Relaxed structures: Ti4AlGeC2

In Ti4AlGeC2, one Ge atom in 4 was replaced by Si, As or Sb. All runs used one cell of 32 atoms, in which the atoms and the lattice relaxed.

Si substituting for Ge in Ti4AlGeC2 (P-6m2), 1 in 4, relaxed in r2SCAN (VASP):
{"group": "P-6m2", "cell": {"a": 6.139, "c": 13.28}, "sites": [["Al", "1e", "2/3", "1/3", 0], ["Al", "3j", 0.1669, 0.3337, 0], ["C", "2h", "1/3", "2/3", 0.2571], ["C", "6n", 0.3332, 0.1666, 0.2564], ["Ge", "3k", 0.5011, 0.0021, 0.5], ["Si", "1b", 0, 0, 0.5], ["Ti", "2g", 0, 0, 0.17], ["Ti", "2i", "2/3", "1/3", 0.3431], ["Ti", "6n", 0.0005, 0.5003, 0.1702], ["Ti", "6n", 0.166, 0.3319, 0.3442]]}

Si substituting for Ge in Ti4AlGeC2 (P-6m2), 1 in 4, relaxed in PBEsol (VASP):
{"group": "P-6m2", "cell": {"a": 6.088, "c": 13.226}, "sites": [["Al", "1e", "2/3", "1/3", 0], ["Al", "3j", 0.1668, 0.3336, 0], ["C", "2h", "1/3", "2/3", 0.257], ["C", "6n", 0.3331, 0.1666, 0.2563], ["Ge", "3k", 0.501, 0.0021, 0.5], ["Si", "1b", 0, 0, 0.5], ["Ti", "2g", 0, 0, 0.1704], ["Ti", "2i", "2/3", "1/3", 0.3428], ["Ti", "6n", 0.0005, 0.5002, 0.1707], ["Ti", "6n", 0.166, 0.332, 0.3439]]}

As substituting for Ge in Ti4AlGeC2 (P-6m2), 1 in 4, relaxed in r2SCAN (VASP):
{"group": "P-6m2", "cell": {"a": 6.158, "c": 13.242}, "sites": [["Al", "1e", "2/3", "1/3", 0], ["Al", "3j", 0.1674, 0.3347, 0], ["As", "1b", 0, 0, 0.5], ["C", "2h", "1/3", "2/3", 0.2578], ["C", "6n", 0.3327, 0.1663, 0.2569], ["Ge", "3k", 0.5019, 0.0038, 0.5], ["Ti", "2g", 0, 0, 0.1703], ["Ti", "2i", "2/3", "1/3", 0.3433], ["Ti", "6n", 0.0005, 0.5002, 0.1705], ["Ti", "6n", 0.1666, 0.3332, 0.3444]]}

As substituting for Ge in Ti4AlGeC2 (P-6m2), 1 in 4, relaxed in PBEsol (VASP):
{"group": "P-6m2", "cell": {"a": 6.105, "c": 13.186}, "sites": [["Al", "1e", "2/3", "1/3", 0], ["Al", "3j", 0.1672, 0.3345, 0], ["As", "1b", 0, 0, 0.5], ["C", "2h", "1/3", "2/3", 0.2575], ["C", "6n", 0.3327, 0.1663, 0.2566], ["Ge", "3k", 0.5019, 0.0038, 0.5], ["Ti", "2g", 0, 0, 0.1707], ["Ti", "2i", "2/3", "1/3", 0.3431], ["Ti", "6n", 0.0005, 0.5003, 0.171], ["Ti", "6n", 0.1665, 0.333, 0.3442]]}

Sb substituting for Ge in Ti4AlGeC2 (P-6m2), 1 in 4, relaxed in r2SCAN (VASP):
{"group": "P-6m2", "cell": {"a": 6.175, "c": 13.366}, "sites": [["Al", "1e", "2/3", "1/3", 0], ["Al", "3j", 0.1663, 0.3326, 0], ["C", "2h", "1/3", "2/3", 0.2532], ["C", "6n", 0.3337, 0.1669, 0.2547], ["Ge", "3k", 0.0016, 0.5008, 0.5], ["Sb", "1b", 0, 0, 0.5], ["Ti", "2g", 0, 0, 0.1692], ["Ti", "2i", "2/3", "1/3", 0.342], ["Ti", "6n", 0.1687, 0.3375, 0.3396], ["Ti", "6n", 0.5007, 0.0014, 0.1686]]}

Sb substituting for Ge in Ti4AlGeC2 (P-6m2), 1 in 4, relaxed in PBEsol (VASP):
{"group": "P-6m2", "cell": {"a": 6.124, "c": 13.302}, "sites": [["Al", "1e", "2/3", "1/3", 0], ["Al", "3j", 0.1663, 0.3327, 0], ["C", "2h", "1/3", "2/3", 0.2529], ["C", "6n", 0.3337, 0.1669, 0.2546], ["Ge", "3k", 0.0014, 0.5007, 0.5], ["Sb", "1b", 0, 0, 0.5], ["Ti", "2g", 0, 0, 0.1696], ["Ti", "2i", "2/3", "1/3", 0.3418], ["Ti", "6n", 0.1687, 0.3373, 0.3394], ["Ti", "6n", 0.5007, 0.0013, 0.169]]}
